Relaxed structures: Sr2ZrSnO6

Biaxial strain was applied to Sr2ZrSnO6 in the (110) plane. Positive strain is tensile. The atoms and the rest of the lattice relaxed, so that the only stress is the imposed one.

Sr2ZrSnO6 (P4/m), -1% biaxial strain in the (110) plane, relaxed in PBEsol (VASP):
{"group": "P2/m", "cell": {"a": 5.698, "b": 4.115, "c": 5.699, "beta": 90.92}, "sites": [["O", "1a", 0, 0, 0], ["O", "1g", 0.5, 0, 0.5], ["O", "2n", 0.1973, 0.5, 0.6994], ["O", "2n", 0.3016, 0.5, 0.1951], ["Sn", "1b", 0, 0.5, 0], ["Sr", "1c", 0, 0, 0.5], ["Sr", "1d", 0.5, 0, 0], ["Zr", "1h", 0.5, 0.5, 0.5]]}

Sr2ZrSnO6 (P4/m), -0.5% biaxial strain in the (110) plane, relaxed in PBEsol (VASP):
{"group": "P2/m", "cell": {"a": 5.703, "b": 4.136, "c": 5.704, "beta": 90.46}, "sites": [["O", "1a", 0, 0, 0], ["O", "1g", 0.5, 0, 0.5], ["O", "2n", 0.1968, 0.5, 0.6991], ["O", "2n", 0.3014, 0.5, 0.1957], ["Sn", "1b", 0, 0.5, 0], ["Sr", "1c", 0, 0, 0.5], ["Sr", "1d", 0.5, 0, 0], ["Zr", "1h", 0.5, 0.5, 0.5]]}

Sr2ZrSnO6 (P4/m), +0.5% biaxial strain in the (110) plane, relaxed in PBEsol (VASP):
{"group": "P2/m", "cell": {"a": 5.715, "b": 4.178, "c": 5.716, "beta": 90.45}, "sites": [["O", "1a", 0, 0, 0], ["O", "1g", 0.5, 0, 0.5], ["O", "2n", 0.1969, 0.5, 0.6991], ["O", "2n", 0.3014, 0.5, 0.1958], ["Sn", "1b", 0, 0.5, 0], ["Sr", "1c", 0, 0, 0.5], ["Sr", "1d", 0.5, 0, 0], ["Zr", "1h", 0.5, 0.5, 0.5]]}

Sr2ZrSnO6 (P4/m), +1% biaxial strain in the (110) plane, relaxed in PBEsol (VASP):
{"group": "P2/m", "cell": {"a": 5.722, "b": 4.199, "c": 5.723, "beta": 90.89}, "sites": [["O", "1a", 0, 0, 0], ["O", "1g", 0.5, 0, 0.5], ["O", "2n", 0.1974, 0.5, 0.6992], ["O", "2n", 0.3016, 0.5, 0.1953], ["Sn", "1b", 0, 0.5, 0], ["Sr", "1c", 0, 0, 0.5], ["Sr", "1d", 0.5, 0, 0], ["Zr", "1h", 0.5, 0.5, 0.5]]}

Sr2ZrSnO6 (P4/m), +1% biaxial strain in the (110) plane, other dimensions held, relaxed in PBEsol (VASP):
{"group": "P2/m", "cell": {"a": 5.738, "b": 4.199, "c": 5.738, "beta": 90.57}, "sites": [["O", "1a", 0, 0, 0], ["O", "1g", 0.5, 0, 0.5], ["O", "2n", 0.1967, 0.5, 0.3005], ["O", "2n", 0.3, 0.5, 0.802], ["Sn", "1b", 0, 0.5, 0], ["Sr", "1c", 0, 0, 0.5], ["Sr", "1d", 0.5, 0, 0], ["Zr", "1h", 0.5, 0.5, 0.5]]}
